Relaxed structures from a DFT study of Pd on Zr's site in ZrO2 (Pca21)

They can include metastable forms and reference structures, such as a clean host or a free molecule. Learned potentials proposed many of the starting structures, and made any amorphous part.

A periodic cell (O128PdZr63, charge +1, atomic moments summing to 0.9 μB), relaxed in r2SCAN:
192
Lattice="0 10.1442 10.1948 0 10.1442 -10.1948 -10.5722 10.1442 0" pbc="T T T"
O -1.106 10.351 -9.02
O -3.864 15.033 -8.911
O -6.502 15.406 -8.908
O -7.234 18.122 -8.378
O -1.927 13.057 -8.343
Zr -0.155 8.963 -7.665
Zr -2.783 11.346 -7.659
Zr -5.453 14.03 -7.637
Zr -8.087 16.394 -7.647
O -1.413 10.332 -6.407
O -4.074 15.031 -6.364
O -6.719 15.394 -6.36
O -9.328 20.091 -6.382
O -0.704 7.962 -5.832
O -3.351 12.329 -5.833
O -5.996 13.024 -5.812
O -0.709 13.034 -5.797
O -8.639 17.399 -5.824
O -3.367 17.414 -5.84
O -6.003 18.088 -5.833
O -8.631 22.484 -5.814
Zr -2.478 8.963 -5.115
Zr -5.122 11.32 -5.103
Zr -7.768 14.018 -5.096
Zr -2.489 14.022 -5.089
Zr -10.414 16.413 -5.109
Zr -5.129 16.397 -5.095
Zr -7.77 19.094 -5.101
Zr -10.405 21.467 -5.114
O -1.204 5.259 -3.811
O -3.865 9.945 -3.825
O -6.507 10.335 -3.815
O -1.221 10.324 -3.844
O -9.155 15.019 -3.814
O -3.861 15.025 -3.814
O -6.508 15.388 -3.816
O -1.215 15.378 -3.813
O -9.154 20.09 -3.827
O -3.863 20.076 -3.825
O -6.507 20.466 -3.814
O -9.14 25.167 -3.808
O -1.936 7.935 -3.291
O -4.58 12.327 -3.275
O -1.944 13.014 -3.264
O -9.86 17.391 -3.272
O -4.587 17.395 -3.273
O -7.228 18.083 -3.28
O -1.923 18.055 -3.34
O -9.87 22.462 -3.276
O -7.222 23.166 -3.271
O -7.239 13.023 -3.242
Zr -0.123 3.884 -2.617
Zr -0.171 8.949 -2.569
Zr -5.442 8.955 -2.564
Zr -2.807 11.318 -2.555
Zr -5.449 14.021 -2.551
Zr -0.162 14.016 -2.55
Zr -8.084 16.4 -2.556
Zr -2.801 16.396 -2.557
Zr -8.095 21.462 -2.555
Zr -2.786 6.24 -2.53
Zr -8.106 11.313 -2.539
Zr -5.453 19.1 -2.547
O -1.597 20.297 -1.407
O -4.074 9.945 -1.27
O -6.722 10.303 -1.274
O -1.43 10.305 -1.285
O -4.075 15.013 -1.263
O -6.708 15.404 -1.267
O -1.434 15.382 -1.267
O -9.371 20.078 -1.271
O -4.146 20.125 -1.264
O -6.749 20.462 -1.261
O -9.356 25.171 -1.265
O -1.407 5.095 -1.25
O -9.361 14.958 -1.247
O -0.73 7.893 -0.761
O -3.365 17.413 -0.753
O -0.604 2.62 -0.665
O -3.336 7.228 -0.714
O -5.985 7.947 -0.725
O -3.355 12.325 -0.724
O -6.019 13.009 -0.724
O -0.713 13.013 -0.721
O -8.64 17.368 -0.723
O -0.723 18.048 -0.741
O -6.012 18.085 -0.726
O -8.636 22.476 -0.729
O -3.283 22.47 -0.724
O -5.976 23.167 -0.727
O -8.641 27.576 -0.749
O -8.577 12.277 -0.605
Zr -5.131 6.244 -0.007
Zr -7.737 8.936 -0.012
Zr -2.481 8.948 -0.011
Zr -5.118 11.321 0
Zr -2.485 14.027 -0.001
Zr -7.735 14.067 0.028
Zr -10.408 16.386 0.003
Zr -5.112 16.403 -0.014
Zr -7.773 19.086 -0.002
Zr -2.485 19.106 -0.027
Zr -10.405 21.464 -0.009
Zr -5.138 21.465 0.006
Zr -7.767 24.172 -0.003
Zr -10.413 26.536 -0.013
Zr -2.535 3.874 0.061
Pd -10.132 11.35 0.238
O -1.222 5.266 1.287
O -9.101 10.015 1.277
O -3.847 9.955 1.273
O -6.479 10.335 1.293
O -1.211 10.322 1.257
O -9.152 15.013 1.302
O -3.851 15.04 1.287
O -6.5 15.404 1.279
O -1.209 15.415 1.286
O -9.136 20.1 1.281
O -3.819 20.125 1.278
O -6.482 20.462 1.278
O -9.138 25.172 1.285
O -4.583 7.263 1.815
O -1.932 7.956 1.817
O -4.572 12.342 1.819
O -1.927 13.03 1.83
O -9.857 17.402 1.806
O -4.557 17.418 1.808
O -7.213 18.095 1.836
O -1.921 18.136 1.841
O -9.86 22.474 1.825
O -4.551 22.502 1.808
O -7.207 23.158 1.817
O -9.839 27.576 1.801
O -7.215 13.05 1.853
O -9.889 12.321 1.961
Zr -5.427 8.958 2.55
Zr -0.155 8.961 2.534
Zr -2.797 11.327 2.538
Zr -2.791 16.413 2.549
Zr -8.084 21.467 2.545
Zr -0.183 3.943 2.596
Zr -2.812 6.276 2.555
Zr -8.012 11.355 2.603
Zr -5.425 14.042 2.56
Zr -0.153 14.029 2.55
Zr -8.09 16.411 2.566
Zr -5.431 19.101 2.552
O -1.436 5.262 3.838
O -4.06 9.966 3.821
O -6.692 10.328 3.844
O -1.411 10.334 3.8
O -4.057 15.033 3.839
O -6.702 15.408 3.833
O -1.424 15.402 3.835
O -9.346 20.093 3.833
O -4.056 20.104 3.821
O -6.7 20.474 3.826
O -9.354 25.177 3.831
O -9.36 15.048 3.854
O -0.708 7.948 4.34
O -3.341 12.333 4.382
O -5.995 13.015 4.367
O -0.697 13.03 4.39
O -8.633 17.41 4.381
O -3.35 17.411 4.366
O -5.981 18.101 4.381
O -8.629 22.472 4.363
Zr -2.471 8.96 5.075
Zr -5.116 11.323 5.105
Zr -7.758 14.047 5.107
Zr -2.474 14.029 5.102
Zr -10.419 16.424 5.132
Zr -5.111 16.404 5.107
Zr -7.76 19.109 5.099
Zr -10.403 21.463 5.084
O -1.213 10.329 6.332
O -3.84 15.024 6.392
O -6.495 15.396 6.377
O -9.141 20.082 6.407
O -4.58 12.334 6.914
O -9.863 17.401 6.931
O -4.56 17.387 6.942
O -7.202 18.087 6.914
O -9.837 22.477 6.905
O -1.897 13.014 6.957
Zr -2.806 11.297 7.624
Zr -5.445 14.025 7.642
Zr -8.096 16.4 7.639
Zr -0.204 8.974 7.663
O -4.075 15.017 8.938
O -6.717 15.4 8.929
O -9.448 20.172 8.955

A periodic cell (O128PdZr63, charge +2), relaxed in r2SCAN:
192
Lattice="0 10.1442 10.1948 0 10.1442 -10.1948 -10.5722 10.1442 0" pbc="T T T"
O -1.015 10.244 -8.976
O -3.877 15.046 -8.893
O -6.5 15.388 -8.908
O -8.972 20.087 -8.804
O -1.882 12.993 -8.44
O -7.185 18.072 -8.402
Zr -8.076 16.385 -7.658
Zr -0.103 8.933 -7.598
Zr -2.769 11.348 -7.621
Zr -5.454 14.026 -7.633
O -1.418 10.321 -6.386
O -4.067 15.035 -6.36
O -6.712 15.397 -6.36
O -9.331 20.105 -6.325
O -3.36 12.354 -5.861
O -8.646 17.421 -5.858
O -0.711 7.952 -5.814
O -5.997 13.015 -5.822
O -0.726 13.022 -5.826
O -3.343 17.409 -5.813
O -5.993 18.088 -5.819
O -8.633 22.493 -5.795
Zr -2.483 8.955 -5.098
Zr -5.122 11.319 -5.095
Zr -7.759 14.015 -5.105
Zr -2.486 14.042 -5.085
Zr -10.394 16.407 -5.123
Zr -5.123 16.397 -5.09
Zr -7.766 19.091 -5.079
Zr -10.407 21.477 -5.091
O -3.887 20.102 -3.859
O -1.198 5.284 -3.819
O -3.856 9.959 -3.822
O -6.503 10.338 -3.816
O -1.215 10.322 -3.825
O -9.15 15.024 -3.834
O -3.855 15.036 -3.806
O -6.502 15.391 -3.816
O -1.214 15.417 -3.816
O -9.143 20.098 -3.8
O -6.502 20.476 -3.816
O -9.14 25.191 -3.817
O -1.933 7.934 -3.279
O -4.564 12.336 -3.284
O -1.931 13.026 -3.277
O -9.837 17.4 -3.292
O -4.569 17.408 -3.259
O -7.208 18.084 -3.264
O -9.862 22.479 -3.271
O -7.224 23.179 -3.273
O -7.228 13.022 -3.246
O -1.933 18.133 -3.248
Zr -0.118 3.903 -2.681
Zr -0.156 8.944 -2.561
Zr -5.43 8.965 -2.572
Zr -2.787 6.237 -2.514
Zr -8.096 11.323 -2.532
Zr -2.791 11.325 -2.545
Zr -5.437 14.029 -2.547
Zr -0.159 14.033 -2.549
Zr -8.079 16.397 -2.546
Zr -2.797 16.416 -2.544
Zr -5.437 19.108 -2.55
Zr -8.084 21.471 -2.55
O -4.054 9.941 -1.272
O -6.702 10.32 -1.272
O -1.41 10.296 -1.269
O -9.377 14.948 -1.275
O -4.061 15.038 -1.265
O -6.702 15.402 -1.27
O -1.416 15.424 -1.266
O -9.348 20.069 -1.255
O -4.002 20.102 -1.294
O -6.693 20.471 -1.266
O -9.365 25.189 -1.271
O -1.419 4.911 -1.246
O -3.426 22.556 -0.856
O -0.836 1.856 -0.848
O -0.732 7.84 -0.785
O -0.724 18.19 -0.764
O -3.317 7.218 -0.697
O -5.971 7.951 -0.744
O -3.343 12.335 -0.732
O -6.008 13.012 -0.73
O -0.709 13.022 -0.732
O -8.625 17.36 -0.709
O -3.325 17.418 -0.692
O -5.981 18.103 -0.724
O -8.641 22.471 -0.731
O -6.016 23.155 -0.734
O -8.645 27.571 -0.747
O -8.637 12.283 -0.636
Zr -5.142 6.266 0.011
Zr -7.704 8.934 -0.01
Zr -2.467 8.945 -0.002
Zr -5.101 11.322 -0.001
Zr -7.737 14.045 0.004
Zr -2.471 14.038 -0.005
Zr -10.402 16.354 0.011
Zr -5.109 16.41 -0.004
Zr -7.755 19.088 0
Zr -2.449 19.108 0.041
Zr -10.398 21.466 -0.007
Zr -5.109 21.465 -0.019
Zr -7.776 24.164 -0.002
Zr -10.412 26.571 -0.022
Zr -2.631 3.853 0.083
Pd -10.042 11.185 0.289
O -1.237 5.251 1.282
O -3.821 9.958 1.269
O -6.435 10.325 1.293
O -1.188 10.314 1.274
O -9.153 14.99 1.286
O -3.853 15.037 1.283
O -6.503 15.404 1.271
O -1.208 15.424 1.271
O -9.123 20.094 1.289
O -3.782 20.157 1.281
O -6.461 20.465 1.28
O -9.15 25.189 1.262
O -4.515 22.541 1.747
O -4.554 7.266 1.822
O -1.911 7.955 1.828
O -4.559 12.341 1.821
O -7.209 13.04 1.814
O -1.919 13.035 1.818
O -9.857 17.386 1.807
O -4.564 17.422 1.818
O -7.211 18.096 1.835
O -1.931 18.126 1.833
O -9.848 22.48 1.815
O -7.207 23.16 1.825
O -9.844 27.563 1.791
O -9.882 12.281 1.96
Zr -5.418 8.949 2.548
Zr -0.138 8.956 2.55
Zr -2.783 11.33 2.535
Zr -5.429 14.042 2.54
Zr -0.149 14.036 2.529
Zr -8.082 16.397 2.547
Zr -2.797 16.406 2.54
Zr -8.08 21.466 2.546
Zr -0.17 3.909 2.569
Zr -2.792 6.281 2.563
Zr -7.994 11.376 2.632
Zr -5.433 19.103 2.561
O -1.417 5.252 3.829
O -4.05 9.957 3.806
O -6.691 10.305 3.846
O -1.409 10.334 3.824
O -9.346 15.028 3.832
O -4.058 15.031 3.833
O -6.694 15.412 3.831
O -1.415 15.412 3.82
O -9.346 20.097 3.844
O -4.062 20.114 3.824
O -6.706 20.47 3.83
O -9.341 25.172 3.816
O -6.022 12.998 4.321
O -0.705 7.95 4.374
O -3.346 12.331 4.373
O -0.694 13.037 4.366
O -8.632 17.408 4.363
O -3.351 17.411 4.36
O -5.982 18.105 4.386
O -8.632 22.473 4.36
Zr -2.466 8.965 5.088
Zr -5.136 11.314 5.056
Zr -2.481 14.041 5.069
Zr -7.752 14.054 5.106
Zr -10.403 16.398 5.09
Zr -5.102 16.406 5.107
Zr -7.757 19.102 5.096
Zr -10.407 21.478 5.085
O -1.219 10.327 6.382
O -3.829 15.027 6.396
O -6.487 15.403 6.384
O -9.131 20.098 6.407
O -4.605 12.368 6.847
O -1.887 13.025 6.866
O -9.852 17.433 6.904
O -4.538 17.396 6.937
O -7.2 18.092 6.918
O -9.825 22.49 6.882
Zr -2.894 11.393 7.517
Zr -0.125 8.959 7.613
Zr -8.08 16.401 7.643
Zr -5.457 14.042 7.66
O -1.443 10.712 8.929
O -4.115 15.058 8.948
O -6.734 15.402 8.935
O -9.381 20.091 8.977

A periodic cell (O64PdZr31, charge +2), relaxed in r2SCAN:
96
Lattice="10.5722 0 0 5.2861 -10.1442 0 5.2861 0 -10.1948" pbc="T T T"
Zr 18.639 -6.286 -10.177
Zr 13.396 -6.23 -10.182
Zr 13.25 -1.349 -10.072
Zr 8.195 -1.246 -10.128
Pd 10.891 -8.798 -9.915
O 19.898 -9.893 -9.121
O 6.694 -0.092 -8.994
O 14.661 -9.964 -8.874
O 11.942 -5.285 -8.907
O 17.23 -5.23 -8.931
O 9.3 -4.844 -8.899
O 14.603 -4.846 -8.922
O 11.967 -0.172 -8.905
O 16.549 -7.918 -8.43
O 5.972 -2.823 -8.413
O 11.293 -2.849 -8.419
O 8.592 -7.21 -8.342
O 13.884 -7.227 -8.345
O 8.614 -2.16 -8.302
O 13.895 -2.156 -8.31
O 11.219 -7.985 -8.152
Zr 18.298 -8.918 -7.676
Zr 15.675 -6.239 -7.654
Zr 5.114 -1.122 -7.718
Zr 13.098 -8.94 -7.607
Zr 10.335 -6.205 -7.615
Zr 7.711 -3.895 -7.642
Zr 13.016 -3.918 -7.627
Zr 10.419 -1.195 -7.589
O 9.134 -9.938 -6.454
O 11.77 -5.258 -6.368
O 6.466 -5.24 -6.372
O 9.109 -4.87 -6.353
O 14.407 -4.87 -6.358
O 6.498 -0.201 -6.431
O 11.779 -0.164 -6.373
O 14.415 -9.958 -6.301
O 17.742 -7.947 -5.859
O 12.487 -7.977 -5.776
O 15.112 -7.27 -5.848
O 9.814 -7.237 -5.788
O 7.187 -2.882 -5.825
O 12.466 -2.874 -5.836
O 9.861 -2.17 -5.752
O 4.568 -2.148 -5.835
Zr 10.674 -8.974 -5.178
Zr 15.988 -8.957 -5.082
Zr 8.037 -6.273 -5.084
Zr 13.37 -6.255 -5.1
Zr 5.405 -3.857 -5.096
Zr 10.711 -3.917 -5.098
Zr 8.028 -1.198 -5.106
Zr 13.361 -1.176 -5.13
O 9.281 -9.932 -3.852
O 6.605 -0.195 -3.873
O 11.928 -0.18 -3.855
O 6.672 -5.255 -3.822
O 11.979 -5.285 -3.816
O 9.321 -4.901 -3.813
O 14.625 -4.887 -3.803
O 14.532 -9.935 -3.668
O 6.036 -7.887 -3.361
O 11.229 -7.955 -3.312
O 13.923 -7.251 -3.265
O 11.297 -2.952 -3.27
O 5.98 -2.885 -3.252
O 3.339 -2.195 -3.284
O 8.602 -2.237 -3.312
O 8.6 -7.271 -3.218
Zr 12.888 -8.876 -2.655
Zr 10.348 -1.323 -2.669
Zr 7.702 -8.967 -2.551
Zr 7.729 -3.934 -2.569
Zr 5.091 -1.178 -2.585
Zr 5.123 -6.286 -2.541
Zr 10.376 -6.23 -2.541
Zr 13.074 -3.926 -2.543
O 16.154 -9.725 -1.443
O 1.426 -0.556 -1.402
O 9.216 -9.962 -1.26
O 6.524 -5.321 -1.272
O 11.78 -5.271 -1.268
O 3.866 -4.956 -1.25
O 9.167 -4.852 -1.272
O 6.673 -0.241 -1.303
O 12.512 -7.99 -0.782
O 9.777 -2.041 -0.773
O 9.839 -7.265 -0.711
O 7.218 -2.991 -0.696
O 1.97 -2.937 -0.673
O 4.606 -2.211 -0.723
O 7.237 -8.028 -0.601
O 4.603 -7.292 -0.625
Zr 10.741 -8.979 -0.018
Zr 5.427 -3.957 -0.006
Zr 10.743 -3.855 -0.025

A periodic cell (O64PdZr31, charge -4), relaxed in r2SCAN:
96
Lattice="10.5722 0 0 5.2861 -10.1442 0 5.2861 0 -10.1948" pbc="T T T"
Zr 13.372 -1.17 -10.185
Zr 18.792 -6.357 -10.13
Pd 10.623 -7.805 -9.889
O 14.584 -9.98 -8.929
O 19.763 -9.994 -8.874
O 17.259 -5.314 -8.946
O 12.001 -5.222 -8.919
O 14.629 -4.915 -8.935
O 9.309 -4.837 -8.912
O 11.902 -0.251 -8.93
O 6.728 -0.297 -8.836
O 13.869 -7.29 -8.39
O 11.277 -2.893 -8.365
O 13.939 -2.24 -8.378
O 16.495 -8.036 -8.307
O 5.97 -2.92 -8.35
O 8.642 -2.22 -8.336
O 8.471 -7.153 -8.099
O 11.242 -8.015 -7.935
Zr 13.004 -9.018 -7.655
Zr 18.327 -9.018 -7.676
Zr 15.695 -6.28 -7.694
Zr 7.733 -3.905 -7.676
Zr 13.057 -3.89 -7.666
Zr 10.378 -1.205 -7.672
Zr 5.109 -1.099 -7.726
Zr 10.363 -6.249 -7.615
O 14.43 -9.974 -6.375
O 6.492 -5.27 -6.394
O 11.787 -5.248 -6.374
O 14.452 -4.872 -6.407
O 11.808 -0.215 -6.404
O 9.174 -9.932 -6.341
O 9.14 -4.859 -6.347
O 6.499 -0.23 -6.311
O 15.174 -7.254 -5.882
O 7.248 -8.006 -5.784
O 7.24 -2.886 -5.814
O 12.525 -2.889 -5.806
O 4.584 -2.189 -5.844
O 9.895 -2.18 -5.804
O 12.566 -8.009 -5.742
O 9.922 -7.202 -5.678
Zr 13.376 -6.249 -5.172
Zr 10.792 -8.95 -5.066
Zr 16.027 -8.972 -5.137
Zr 8.103 -6.299 -5.106
Zr 5.468 -3.867 -5.138
Zr 10.738 -3.879 -5.075
Zr 8.099 -1.172 -5.058
Zr 13.408 -1.186 -5.101
O 6.748 -5.234 -3.861
O 14.647 -4.864 -3.853
O 11.996 -0.191 -3.887
O 9.397 -9.986 -3.815
O 14.698 -9.953 -3.827
O 12.018 -5.261 -3.836
O 9.372 -4.894 -3.81
O 6.78 -0.162 -3.767
O 13.916 -7.272 -3.502
O 6.026 -7.927 -3.369
O 8.666 -7.285 -3.287
O 6.001 -2.869 -3.297
O 3.358 -2.2 -3.268
O 8.666 -2.246 -3.316
O 11.317 -7.969 -3.175
O 11.291 -2.904 -3.236
Zr 5.088 -6.273 -2.64
Zr 7.779 -3.899 -2.562
Zr 7.738 -8.997 -2.549
Zr 10.407 -6.275 -2.545
Zr 13.054 -3.899 -2.528
Zr 5.163 -1.165 -2.53
Zr 10.43 -1.151 -2.486
Zr 13.178 -8.851 -2.417
O 1.386 -0.388 -1.383
O 9.02 -0.041 -1.377
O 9.188 -9.951 -1.279
O 14.74 -7.475 -1.294
O 6.474 -5.274 -1.319
O 11.808 -5.292 -1.302
O 3.905 -4.909 -1.264
O 9.122 -4.91 -1.282
O 6.471 -0.177 -1.246
O 7.38 -7.967 -0.87
O 9.91 -7.225 -0.683
O 1.976 -2.972 -0.659
O 7.202 -2.895 -0.745
O 9.878 -2.257 -0.701
O 4.57 -2.202 -0.723
O 12.468 -8.016 -0.543
Zr 10.681 -8.985 -0.002
Zr 8.027 -6.313 -0.023
Zr 5.443 -3.907 -0.022
Zr 10.742 -3.943 -0.008
Zr 2.745 -1.155 -0.024

A periodic cell (O64PdZr31, charge -4), relaxed in r2SCAN:
96
Lattice="10.5722 0 0 5.2861 -10.1442 0 5.2861 0 -10.1948" pbc="T T T"
Zr 13.288 -6.308 -10.176
Zr 18.766 -6.312 -10.192
Pd 10.939 -7.87 -9.689
O 14.586 -9.961 -8.956
O 11.908 -0.227 -8.954
O 19.776 -9.984 -8.896
O 17.252 -5.293 -8.931
O 11.995 -5.188 -8.888
O 9.32 -4.86 -8.925
O 14.625 -4.908 -8.918
O 6.735 -0.306 -8.83
O 11.276 -2.874 -8.353
O 8.645 -2.223 -8.356
O 13.934 -2.227 -8.382
O 16.499 -8.015 -8.33
O 13.845 -7.271 -8.331
O 5.964 -2.915 -8.345
O 8.506 -7.177 -8.205
Zr 18.337 -9.004 -7.705
O 11.162 -8.129 -7.661
Zr 15.689 -6.27 -7.68
Zr 7.733 -3.902 -7.678
Zr 10.371 -1.185 -7.695
Zr 5.113 -1.097 -7.732
Zr 12.993 -9.014 -7.635
Zr 10.373 -6.262 -7.592
Zr 13.063 -3.88 -7.648
O 14.439 -9.977 -6.4
O 9.169 -9.933 -6.364
O 6.485 -5.273 -6.38
O 9.136 -4.864 -6.361
O 14.444 -4.877 -6.383
O 11.814 -0.216 -6.429
O 11.797 -5.268 -6.345
O 6.514 -0.265 -6.303
O 7.252 -7.993 -5.82
O 15.17 -7.246 -5.848
O 7.239 -2.902 -5.811
O 12.518 -2.894 -5.793
O 4.574 -2.192 -5.846
O 9.887 -2.182 -5.817
O 12.619 -8.045 -5.631
O 9.899 -7.165 -5.648
Zr 16.033 -8.973 -5.163
Zr 10.776 -8.935 -5.124
Zr 8.082 -6.282 -5.092
Zr 13.383 -6.251 -5.112
Zr 5.457 -3.868 -5.124
Zr 10.73 -3.879 -5.073
Zr 8.1 -1.186 -5.083
Zr 13.401 -1.18 -5.119
O 9.381 -9.972 -3.85
O 14.668 -9.938 -3.857
O 11.972 -0.194 -3.91
O 12 -5.255 -3.813
O 6.739 -5.221 -3.831
O 9.359 -4.876 -3.806
O 14.644 -4.869 -3.839
O 6.748 -0.172 -3.786
O 6.008 -7.922 -3.409
O 8.654 -7.264 -3.297
O 13.901 -7.234 -3.347
O 5.985 -2.86 -3.293
O 3.341 -2.184 -3.273
O 8.647 -2.224 -3.31
O 11.266 -7.974 -3.196
O 11.269 -2.889 -3.238
Zr 7.731 -8.989 -2.591
Zr 5.113 -6.278 -2.593
Zr 5.137 -1.155 -2.551
Zr 13.106 -8.926 -2.516
Zr 10.387 -6.271 -2.537
Zr 7.769 -3.878 -2.539
Zr 13.039 -3.882 -2.527
Zr 10.421 -1.129 -2.493
O 14.304 -10.134 -1.398
O 1.381 -0.354 -1.396
O 9.182 -9.916 -1.302
O 11.803 -5.287 -1.283
O 6.456 -5.234 -1.279
O 9.114 -4.891 -1.271
O 3.877 -4.836 -1.268
O 6.464 -0.172 -1.272
O 7.356 -7.875 -0.996
O 4.373 -7.321 -1.05
O 9.895 -7.213 -0.662
O 1.951 -2.943 -0.664
O 7.197 -2.865 -0.736
O 4.562 -2.162 -0.723
O 9.873 -2.231 -0.705
O 12.493 -7.994 -0.639
Zr 10.695 -8.964 -0.024
Zr 5.43 -3.867 -0.008
Zr 10.73 -3.93 0
Zr 2.739 -1.13 -0.038
Zr 8.1 -1.144 -0.009

A periodic cell (O64PdZr31, charge +2), relaxed in HSE06:
96
Lattice="10.5722 0 0 5.2861 -10.1442 0 5.2861 0 -10.1948" pbc="T T T"
Zr 16.018 -8.934 -10.177
Zr 18.511 -6.196 -10.103
Zr 13.443 -6.087 -10.145
Pd 11.081 -9.114 -9.837
O 20.137 -10.047 -9.003
O 14.722 -9.982 -8.924
O 11.97 -5.256 -8.896
O 17.257 -5.21 -8.88
O 9.332 -4.869 -8.907
O 14.622 -4.869 -8.907
O 12.098 -0.105 -8.908
O 6.815 -0.241 -8.814
O 8.697 -7.283 -8.476
O 16.605 -7.864 -8.436
O 13.912 -7.272 -8.426
O 6.007 -2.87 -8.378
O 11.298 -2.85 -8.435
O 8.657 -2.188 -8.393
O 13.931 -2.18 -8.343
O 11.245 -8.04 -8.203
Zr 18.37 -8.911 -7.639
Zr 10.372 -6.223 -7.615
Zr 15.678 -6.25 -7.606
Zr 7.77 -3.848 -7.613
Zr 13.018 -3.848 -7.606
Zr 5.138 -1.229 -7.592
Zr 10.439 -1.192 -7.635
Zr 13.129 -8.917 -7.54
O 9.127 -9.974 -6.402
O 14.442 -9.985 -6.364
O 6.467 -5.239 -6.356
O 9.107 -4.922 -6.363
O 14.392 -4.896 -6.357
O 11.779 -0.168 -6.362
O 11.744 -5.231 -6.335
O 6.51 -0.173 -6.332
O 7.192 -7.923 -5.899
O 15.097 -7.299 -5.877
O 9.833 -2.229 -5.875
O 12.499 -7.929 -5.799
O 9.819 -7.286 -5.847
O 7.185 -2.855 -5.846
O 12.462 -2.856 -5.84
O 4.538 -2.196 -5.809
Zr 10.728 -8.958 -5.107
Zr 16.011 -8.961 -5.108
Zr 8.077 -6.276 -5.091
Zr 13.359 -6.235 -5.059
Zr 5.439 -3.865 -5.102
Zr 8.089 -1.184 -5.086
Zr 13.358 -1.19 -5.112
Zr 10.709 -3.865 -5.043
O 14.646 -9.962 -3.854
O 9.325 -9.958 -3.838
O 6.704 -5.231 -3.83
O 12.013 -5.246 -3.785
O 9.351 -4.932 -3.813
O 14.644 -4.869 -3.822
O 6.694 -0.191 -3.808
O 11.988 -0.194 -3.808
O 6.062 -7.915 -3.379
O 11.268 -7.926 -3.308
O 8.617 -7.297 -3.28
O 14.001 -7.282 -3.262
O 6.003 -2.861 -3.295
O 11.291 -2.879 -3.252
O 3.339 -2.203 -3.288
O 8.669 -2.232 -3.343
Zr 5.185 -6.215 -2.673
Zr 7.758 -9.02 -2.634
Zr 13.032 -8.967 -2.563
Zr 7.764 -3.855 -2.556
Zr 5.109 -1.186 -2.563
Zr 10.383 -6.274 -2.548
Zr 13.04 -3.885 -2.529
Zr 10.354 -1.151 -2.508
O 14.219 -10.134 -1.4
O 9.044 -9.962 -1.27
O 6.527 -5.235 -1.289
O 3.869 -5.144 -1.251
O 9.153 -4.844 -1.264
O 11.728 -5.25 -1.24
O 1.144 -0.137 -1.207
O 6.373 -0.141 -1.249
O 12.559 -7.899 -0.763
O 5.435 -7.517 -0.776
O 9.706 -7.31 -0.76
O 7.197 -2.865 -0.758
O 4.533 -2.269 -0.788
O 6.843 -7.773 -0.706
O 1.942 -2.907 -0.721
O 9.846 -2.214 -0.743
Zr 5.449 -3.91 -0.004
Zr 10.724 -3.839 -0.002
Zr 2.853 -1.236 -0.007
Zr 8.079 -1.192 -0.008

A periodic cell (O64PdZr31, charge +1, net moment 1 μB), relaxed in HSE06:
96
Lattice="10.5722 0 0 5.2861 -10.1442 0 5.2861 0 -10.1948" pbc="T T T"
Zr 16.022 -8.95 -10.182
Zr 13.402 -6.225 -10.157
Zr 18.582 -6.248 -10.119
Pd 11.038 -8.963 -9.942
O 20.08 -9.956 -9.028
O 14.705 -9.97 -8.923
O 12.005 -5.247 -8.891
O 17.288 -5.216 -8.896
O 9.36 -4.872 -8.904
O 14.648 -4.884 -8.904
O 6.787 -0.108 -8.921
O 12.073 -0.133 -8.917
O 16.604 -7.894 -8.409
O 13.947 -7.254 -8.361
O 8.648 -7.229 -8.368
O 6.027 -2.825 -8.415
O 11.304 -2.85 -8.427
O 8.649 -2.172 -8.39
O 13.943 -2.168 -8.374
O 11.263 -7.947 -8.267
Zr 18.37 -8.917 -7.654
Zr 5.123 -1.177 -7.656
Zr 13.126 -8.917 -7.581
Zr 10.381 -6.202 -7.592
Zr 15.702 -6.243 -7.613
Zr 7.766 -3.855 -7.624
Zr 13.045 -3.855 -7.623
Zr 10.447 -1.18 -7.646
O 9.144 -9.958 -6.408
O 14.451 -9.963 -6.378
O 6.478 -5.222 -6.355
O 9.115 -4.894 -6.352
O 14.404 -4.888 -6.356
O 6.516 -0.167 -6.391
O 11.793 -0.16 -6.368
O 11.762 -5.216 -6.339
O 7.212 -7.93 -5.856
O 7.195 -2.855 -5.85
O 4.558 -2.184 -5.85
O 9.851 -2.206 -5.876
O 12.505 -7.932 -5.816
O 9.848 -7.264 -5.807
O 15.134 -7.271 -5.829
O 12.481 -2.842 -5.847
Zr 10.729 -8.962 -5.106
Zr 16.032 -8.955 -5.097
Zr 8.088 -6.272 -5.078
Zr 13.372 -6.242 -5.072
Zr 5.438 -3.85 -5.097
Zr 8.099 -1.183 -5.111
Zr 13.374 -1.171 -5.099
Zr 10.726 -3.852 -5.049
O 14.647 -9.968 -3.867
O 9.347 -9.964 -3.835
O 6.711 -5.243 -3.812
O 12.021 -5.246 -3.795
O 9.366 -4.924 -3.811
O 14.655 -4.889 -3.82
O 6.704 -0.196 -3.839
O 12.001 -0.182 -3.795
O 8.659 -2.253 -3.363
O 6.018 -7.927 -3.307
O 11.27 -7.941 -3.304
O 13.964 -7.28 -3.255
O 6 -2.877 -3.29
O 11.291 -2.876 -3.268
O 3.354 -2.223 -3.313
O 8.612 -7.279 -3.244
Zr 13.029 -8.981 -2.577
Zr 5.149 -6.238 -2.631
Zr 7.771 -3.875 -2.553
Zr 5.1 -1.191 -2.567
Zr 7.729 -8.972 -2.526
Zr 10.399 -6.273 -2.541
Zr 13.044 -3.892 -2.529
Zr 10.357 -1.161 -2.526
O 8.927 -0.011 -1.428
O 9.07 -10.022 -1.282
O 3.847 -5.063 -1.253
O 9.114 -4.904 -1.262
O 6.386 -0.153 -1.268
O 6.47 -5.326 -1.247
O 11.748 -5.243 -1.248
O 1.08 -0.102 -1.236
O 1.921 -2.869 -0.752
O 7.193 -2.891 -0.764
O 4.537 -2.273 -0.779
O 9.831 -2.243 -0.761
O 12.57 -7.934 -0.745
O 4.692 -7.549 -0.667
O 9.846 -7.287 -0.737
O 7.251 -8.003 -0.6
Zr 5.455 -3.909 -0.002
Zr 10.715 -3.872 -0.004
Zr 2.839 -1.231 -0.003
Zr 8.08 -1.192 -0.027
